Relaxed structures: NaCl

A uniaxial stress strained NaCl along [001]. Positive strain is tensile. The atoms and the rest of the lattice relaxed, so that the only stress is the imposed one.

NaCl (Fm-3m), -1% uniaxial strain along [001], relaxed in PBEsol (VASP):
{"group": "I4/mmm", "cell": {"a": 3.963, "c": 5.539}, "sites": [["Cl", "2b", 0, 0, 0.5], ["Na", "2a", 0, 0, 0]]}

NaCl (Fm-3m), +1% uniaxial strain along [001], relaxed in PBEsol (VASP):
{"group": "I4/mmm", "cell": {"a": 3.949, "c": 5.65}, "sites": [["Cl", "2b", 0, 0, 0.5], ["Na", "2a", 0, 0, 0]]}

NaCl (Fm-3m), +2% uniaxial strain along [001], relaxed in PBEsol (VASP):
{"group": "I4/mmm", "cell": {"a": 3.943, "c": 5.706}, "sites": [["Cl", "2b", 0, 0, 0.5], ["Na", "2a", 0, 0, 0]]}

NaCl (Fm-3m), +2% uniaxial strain along [001], other dimensions held, relaxed in PBEsol (VASP):
{"group": "I4/mmm", "cell": {"a": 3.956, "c": 5.706}, "sites": [["Cl", "2b", 0, 0, 0.5], ["Na", "2a", 0, 0, 0]]}
